Relaxed structures: InAlSb2

Biaxial strain was applied to InAlSb2 in the (100) plane. Positive strain is tensile. Indices refer to the conventional cell of the ordered crystal (Pmn21). On the hexagonal axes of the simpler crystal in which Al and In aren't told apart, (100) is of the type {11-20}. The atoms and the rest of the lattice relaxed, so that the only stress is the imposed one.

InAlSb2 (Pmn21), -1.5% biaxial strain in the (100) plane, relaxed in PBEsol (VASP):
{"group": "Pmn2_1", "cell": {"a": 4.526, "b": 7.616, "c": 7.24}, "sites": [["Al", "2a", 0, 0.4194, 0.9876], ["In", "2a", 0, 0.0911, 0.4859], ["Sb", "2a", 0, 0.0914, 0.871], ["Sb", "2a", 0, 0.4372, 0.3555]]}

InAlSb2 (Pmn21), -0.75% biaxial strain in the (100) plane, relaxed in PBEsol (VASP):
{"group": "Pmn2_1", "cell": {"a": 4.499, "b": 7.674, "c": 7.296}, "sites": [["Al", "2a", 0, 0.4202, 0.9877], ["In", "2a", 0, 0.09, 0.4869], ["Sb", "2a", 0, 0.0939, 0.8705], ["Sb", "2a", 0, 0.434, 0.3549]]}

InAlSb2 (Pmn21), +0.75% biaxial strain in the (100) plane, relaxed in PBEsol (VASP):
{"group": "Pmn2_1", "cell": {"a": 4.451, "b": 7.79, "c": 7.406}, "sites": [["Al", "2a", 0, 0.4206, 0.9881], ["In", "2a", 0, 0.0892, 0.4886], ["Sb", "2a", 0, 0.0971, 0.8695], ["Sb", "2a", 0, 0.4296, 0.3539]]}

InAlSb2 (Pmn21), +1.5% biaxial strain in the (100) plane, relaxed in PBEsol (VASP):
{"group": "Pmn2_1", "cell": {"a": 4.429, "b": 7.848, "c": 7.461}, "sites": [["Al", "2a", 0, 0.4207, 0.9882], ["In", "2a", 0, 0.0889, 0.4893], ["Sb", "2a", 0, 0.0985, 0.869], ["Sb", "2a", 0, 0.4278, 0.3535]]}

InAlSb2 (Pmn21), +1.5% biaxial strain in the (100) plane, other dimensions held, relaxed in PBEsol (VASP):
{"group": "Pmn2_1", "cell": {"a": 4.474, "b": 7.848, "c": 7.461}, "sites": [["Al", "2a", 0, 0.4206, 0.9879], ["In", "2a", 0, 0.0887, 0.4887], ["Sb", "2a", 0, 0.0974, 0.8694], ["Sb", "2a", 0, 0.4289, 0.354]]}
